Relaxed structures: Ca2F3Cl

In Ca2F3Cl, a fraction x of the Cl atoms was replaced by Br. Every composition used one cell of 12 atoms with 2 of these sites, and the atoms and the lattice relaxed.

Ca2F3Br (R3m), relaxed in PBEsol:
{"group": "R3m", "cell": {"a": 3.857, "c": 24.448}, "sites": [["Br", "3a", 0, 0, 0.3785], ["Ca", "3a", 0, 0, 0.5083], ["Ca", "3a", 0, 0, 0.9705], ["F", "3a", 0, 0, 0.1527], ["F", "3a", 0, 0, 0.6103], ["F", "3a", 0, 0, 0.8796]]}
